Computed properties of TaIrNiAl (R3m)

This crystal was derived from TaIrCoAl (F-43m) by replacing Co by Ni.

The geometry is from PBEsol (420 eV cutoff) under symmetry constraints. Values from the hybrid HSE06, r2SCAN and the hybrid HISS follow a separate relaxation.

Computing times, on virtual CPUs of a shared Intel Xeon server
Method | k-points | One run
PBEsol | 9×9×9 | 2.6 min on 1 CPU
r2SCAN | 9×9×9 | 2.1 min on 1 CPU
HSE06 | 9×9×9 | 2.7 min on 12 CPUs
HISS | 9×9×9 | 3.3 min on 12 CPUs
One run is the wall time to compute the 8-atom cell from scratch, at fixed geometry with those k-points, plus any analysis of its bands, orbitals and charges, which differs between methods.

A machine-learned potential finds that this structure, once disturbed, distorts and gains at least 7 meV per atom. The properties listed below are for a state with no moment on Ni. HSE06 tends to make a metal's bands too wide and its moments too large, so a GGA is often nearer to measurement. HISS tends to make a metal's bands too wide and its moments too large, so a GGA is often nearer to measurement. HISS is a doubly range-separated hybrid on PBE, with exact exchange only at middle range. The density of states is a broadened average over interpolated bands, and can be 20% or more from the value at the Fermi level itself.

{"space_group": "R3m (No. 160, hexagonal axes)", "abc_angstrom": [4.26, 4.26, 10.824], "angles": [90, 90, 120], "sites": [["Al", "3a", 0, 0, 0.504], ["Ni", "3a", 0, 0, 0.2363], ["Ta", "3a", 0, 0, 0.0014], ["Ir", "3a", 0, 0, 0.7583]]}

Property | PBEsol | HSE06 | r2SCAN | HISS
Formation energy (eV/atom) | −0.567 | −0.690 | −0.624 | n/a
Volume per atom (Å³) | 14.18 | 14.24 | 14.31 | 14.10
Density of states within 0.4 eV of E_F (states/eV per atom) | 0.69 | 0.52 | 0.65 | 0.49

It has no band gap in PBEsol, and the states at the Fermi level are mainly Ni d and Ta d. It has none in HSE06 or HISS either.

At 0 K, PBEsol finds a vibration that is very soft or unstable. The machine-learned potential MACE-MPA-0 relaxes the crystal into a higher symmetry, or very nearly so.